Orthorhombic SrCu2PbSe4 from first principles

This crystal was derived from BaCu2SnSe4 (Ama2) by replacing Ba by Sr, then replacing Sn by Pb.

PBE: plane-wave DFT (VASP), gave the structure
PET-OMAD-S: machine-learned potential, relaxed for itself

Computing times, on virtual CPUs of a shared server
Method | k-points | One run
PBE (VASP) | 3×5×5 | 3.3 min on 12 CPUs
r2SCAN+rVV10 (VASP) | 3×5×5 | 18 min on 12 CPUs
PET-OMAD-S | n/a | under 1 s on 1 CPU
One run is the wall time to compute the 16-atom cell from scratch, at fixed geometry with those k-points, plus any analysis of its bands, orbitals and charges, which differs between methods.

The density of states is a broadened average over interpolated bands, and can be 20% or more from the value at the Fermi level itself.

The crystal is orthorhombic (Ama2). Its primitive cell in POSCAR format:
SrCu2PbSe4
1.0
0 0 11.4057
-6.3324 -0.2008 0
2.8078 -5.6795 0
Cu Se Pb Sr
4 8 2 2
Direct
0.13 0.0113 0.4681
0.37 0.0113 0.4681
0.63 0.4681 0.0113
0.87 0.4681 0.0113
0.75 0.4701 0.3387
0.25 0.9014 0.7292
0.25 0.3387 0.4701
0.75 0.7292 0.9014
0.9402 0.132 0.6788
0.0598 0.6788 0.132
0.5598 0.132 0.6788
0.4402 0.6788 0.132
0.25 0.3758 0.0418
0.75 0.0418 0.3758
0.5 0.6109 0.6109
0 0.6109 0.6109

At 0 K, PET-OMAD-S finds no imaginary vibration in a supercell of 64 atoms.

Method | Formation energy (eV/atom) | Volume per atom (Å³) | Bulk modulus (GPa) | Density of states within 0.4 eV of E_F (states/eV per atom)
PBE | −0.643 | 26.04 | n/a | 0.51
PET-OMAD-S | −0.634 | 24.36 | 39 | n/a

It has no band gap in PBE, and the states at the Fermi level are mainly Se p and Cu d.